Relaxed structures: KSnAs

In KSnAs, every As atom was replaced by P or Sb. Each began in the structure of KSnAs, and the atoms and the lattice relaxed within its symmetry.

KSnAs (P63mc), relaxed in MS2 (GPAW):
{"group": "P6_3mc", "cell": {"a": 4.096, "c": 12.93}, "sites": [["As", "2b", "1/3", "2/3", 0.6743], ["K", "2b", "1/3", "2/3", 0.9945], ["Sn", "2a", 0, 0, 0.2763]]}

KSnP (P63mc), relaxed in MS2 (GPAW):
{"group": "P6_3mc", "cell": {"a": 3.972, "c": 12.863}, "sites": [["K", "2b", "1/3", "2/3", 0.9979], ["P", "2b", "1/3", "2/3", 0.6743], ["Sn", "2a", 0, 0, 0.2729]]}

KSnSb (P63mc), relaxed in MS2 (GPAW):
{"group": "P6_3mc", "cell": {"a": 4.35, "c": 13.25}, "sites": [["K", "2b", "1/3", "2/3", 0.985], ["Sb", "2b", "1/3", "2/3", 0.6766], ["Sn", "2a", 0, 0, 0.2835]]}

KSnP (P63mc), held on the lattice of KSnAs, relaxed in r2SCAN (VASP):
{"group": "P6_3mc", "cell": {"a": 4.138, "c": 12.812}, "sites": [["K", "2b", "1/3", "2/3", 0.9997], ["P", "2b", "1/3", "2/3", 0.6745], ["Sn", "2a", 0, 0, 0.2709]]}

KSnP (P63mc), held on the lattice of KSnAs, relaxed in MS2 (GPAW):
{"group": "P6_3mc", "cell": {"a": 4.096, "c": 12.929}, "sites": [["K", "2b", "1/3", "2/3", 0.9993], ["P", "2b", "1/3", "2/3", 0.6749], ["Sn", "2a", 0, 0, 0.2709]]}
